Relaxed structures: BiSb3Se2Te4

Sheets with different numbers of (001) layers were taken from layered BiSb3Se2Te4, stacked as in the bulk. Indices refer to the conventional cell of the ordered crystal (Pm). On the hexagonal axes of the simpler crystal in which Sb and Bi aren't told apart, (001) is of the type {0001}. Each sheet stands free in vacuum, and its atoms and in-plane lattice relaxed.

BiSb3Se2Te4 (Pm), relaxed in PBE+D3(BJ) (VASP):
{"group": "Pm", "cell": {"a": 7.319, "b": 4.221, "c": 10.056, "beta": 104.05}, "sites": [["Bi", "1b", 0.9021, 0.5, 0.2097], ["Sb", "1a", 0.4069, 0, 0.213], ["Sb", "1a", 0.6018, 0, 0.8022], ["Sb", "1b", 0.0977, 0.5, 0.7919], ["Se", "1a", 0.7777, 0, 0.3679], ["Se", "1b", 0.2975, 0.5, 0.3648], ["Te", "1a", 0.0041, 0, 0.0034], ["Te", "1a", 0.2082, 0, 0.6174], ["Te", "1b", 0.4979, 0.5, 0.007], ["Te", "1b", 0.706, 0.5, 0.6226]]}

A sheet of BiSb3Se2Te4 (Pm), 1 layer, relaxed in PBE+D3(BJ) (VASP):
10
Lattice="4.1869 0 0 0 7.2684 0 0 0 20.32" pbc="T T F"
Se 2.093 1.298 6.512
Se 0 4.75 6.477
Sb 0 2.447 7.974
Bi 2.093 6.049 8.002
Te 0 0.018 10.075
Te 2.093 3.609 10.052
Sb 0 4.851 12.016
Sb 2.093 1.203 12.118
Te 0 2.441 13.826
Te 2.093 6.041 13.806

A sheet of BiSb3Se2Te4 (Pm), 2 layers, relaxed in PBE+D3(BJ) (VASP):
20
Lattice="4.2019 0 0 0 7.2867 0 0 0 30.2009" pbc="T T F"
Se 2.101 1.272 6.539
Se 0 4.732 6.504
Sb 0 2.424 7.988
Bi 2.101 6.033 8.026
Te 2.101 3.586 10.063
Te 0 7.274 10.095
Sb 0 4.833 12.018
Sb 2.101 1.178 12.141
Te 2.101 6.023 13.802
Te 0 2.414 13.854
Se 0 7.168 16.343
Se 2.101 3.675 16.379
Bi 2.101 1.167 17.885
Sb 0 4.842 17.857
Te 0 2.41 19.937
Te 2.101 6.003 19.911
Sb 0 7.255 21.879
Sb 2.101 3.6 21.974
Te 2.101 1.159 23.654
Te 0 4.835 23.676
